Computed properties of CoCuAl2 (Imm2)

The starting structure is a calculated one from the Alexandria database (agm003168549).

How was it computed?
Structure relaxed by PBEsol in our DFT code. Relaxed separately: the hybrid HSE06 (our DFT code).

Computing times, on virtual CPUs of a shared AMD EPYC server
Method | k-points | One run
PBEsol (our DFT code) | 11×11×11 | 42 s on 1 CPU
r2SCAN (our DFT code) | 11×11×11 | 56 s on 1 CPU
HSEsol (our DFT code) | 9×9×9 | 72 s on 2 CPUs
HSE06 (our DFT code) | 9×9×9 | 41 s on 4 CPUs
One run is the wall time to compute the 4-atom cell from scratch, at fixed geometry with those k-points, plus any analysis of its bands, orbitals and charges, which differs between methods.

The properties listed below are for a state with no moment on Co. The plasma energy is the unscreened one, from the bands' slopes on the Fermi surface, which was sampled on a fine grid of its own, and not on the k-mesh. It is not the plasmon's energy, which is shifted by transitions between bands. Among metals that have been measured, Drude fits to optical data mostly come within 10% of such values for simple and noble metals. They are up to about 40% lower for transition metals and their compounds, and lower still for strongly correlated ones. The mean over directions is a root mean square. The product ρλ of resistivity and mean free path follows from the Fermi surface alone, which was sampled on a fine grid of its own, and not on the k-mesh. It assumes one mean free path λ for all electrons, and gives neither ρ nor λ by itself. The smaller it is, the less resistivity a thin film's or wire's surfaces add. As a guide to real films it is rough: among metals that have been measured, fits to resistivity against thickness match it for some, and are larger for most, at times tenfold. The mean over directions is a harmonic one. HSE06 tends to make a metal's bands too wide and its moments too large, so a GGA is often nearer to measurement.

Where are the atoms?
The crystal is orthorhombic (Imm2). Its primitive cell in extended XYZ format, in Å:
4
Lattice="-3.3561 0 0 0 3.6544 0 1.6781 -1.8272 -3.9616" pbc="T T T"
Al 0 0 -3.953
Al 0 1.827 -2.037
Co 0 0 -0.008
Cu -1.678 0 -1.982

What does the calculation predict?
Property | PBEsol | HSE06
Formation energy (eV/atom) | −0.348 | −0.195
Volume per atom (Å³) | 12.15 | 12.22
Drude plasma energy (mean over directions), in eV | 4.57 | n/a
Resistivity times mean free path, ρλ (mean over directions), in 10⁻¹⁶ Ω m² | 12.97 | n/a

It has no band gap in PBEsol, and the states at the Fermi level are mainly Co d. It has none in HSEsol or HSE06 either. The force field EAM has no result, as it relaxes the parent to another structure.

What is known of its stability?
At 0 K, PBEsol finds an imaginary vibration in a supercell of 256 atoms, which may only come from too few k-points, though PBEsol in the program VASP finds no imaginary vibration at the zone centre.